Orthorhombic MgScZr2 from first principles

The starting structure is a calculated one from the Alexandria database (agm003182917).

Method
Our DFT code relaxed the cell in r2SCAN, with our DFT code's soft PAW datasets, plane waves to 500 eV, Gaussian smearing of 0.1 eV. That geometry also served for the hybrid HSE06 (our DFT code) and TM (VASP). A copy was also relaxed with PBEsol (our DFT code).

Computing times, on virtual CPUs of a shared AMD EPYC server
Method | k-points | One run
r2SCAN (our DFT code) | 12×9×6 | 55 s on 1 CPU
r2SCAN (VASP) | 12×9×6 | not given
PBEsol (our DFT code) | 12×9×6 | 30 s on 1 CPU
r2SCAN (our DFT code, second run) | 12×9×6 | 40 s on 1 CPU
TM (VASP) | 12×9×6 | not given
HISS (our DFT code) | 11×9×6 | 1.7 min on 6 CPUs
HSE06 (our DFT code) | 11×9×6 | 85 s on 6 CPUs
One run is the wall time to compute the 4-atom cell from scratch, at fixed geometry with those k-points, plus any analysis of its bands, orbitals and charges, which differs between methods.

The Fermi velocity is from interpolated bands, which at times puts it 10 to 20% too low. HSE06 tends to make a metal's bands too wide and its moments too large, so a GGA is often nearer to measurement. TM is Tao and Mo's meta-GGA, which comes from an expansion of the density matrix. The density of states is a broadened average over interpolated bands, and can be 20% or more from the value at the Fermi level itself.

Structure
The crystal is orthorhombic (Pmm2). Its primitive cell in fractional coordinates:
a, b, c = 3.244, 4.411, 6.543 Å; α, β, γ = 90°, 90°, 90°
Mg 0.5 0.5 0.7412
Sc 0 0 0.9994
Zr 0 0 0.4756
Zr 0.5 0.5 0.2549

Properties
Property | Method and value
Formation energy (eV/atom) | r2SCAN gives 0.024, PBEsol gives 0.020
Volume per atom (Å³) | r2SCAN gives 23.40, PBEsol gives 22.42
Bulk modulus (GPa) | PBEsol gives 66
Density of states at E_F (states/eV per atom) | r2SCAN gives 0.90, HSE06 gives 0.59, PBEsol gives 1.02, TM gives 0.99
Shear modulus (GPa) | PBEsol gives 34
Debye temperature from elasticity (K) | PBEsol gives 316
Highest phonon at Γ (cm⁻¹) | PBEsol gives 238
Mean Fermi velocity (10⁵ m/s) | r2SCAN gives 2.5, HSE06 gives 3.2, PBEsol gives 2.2, TM gives 2.3

It has no band gap in r2SCAN, and the states at the Fermi level are mainly Zr d and Sc d. It has none in HISS or HSE06 either. The machine-learned potential SevenNet-0 has no result, as it relaxes the parent to another structure.

Stability
At 0 K, PBEsol finds no imaginary vibration at the zone centre. In r2SCAN it is unstable against its elements.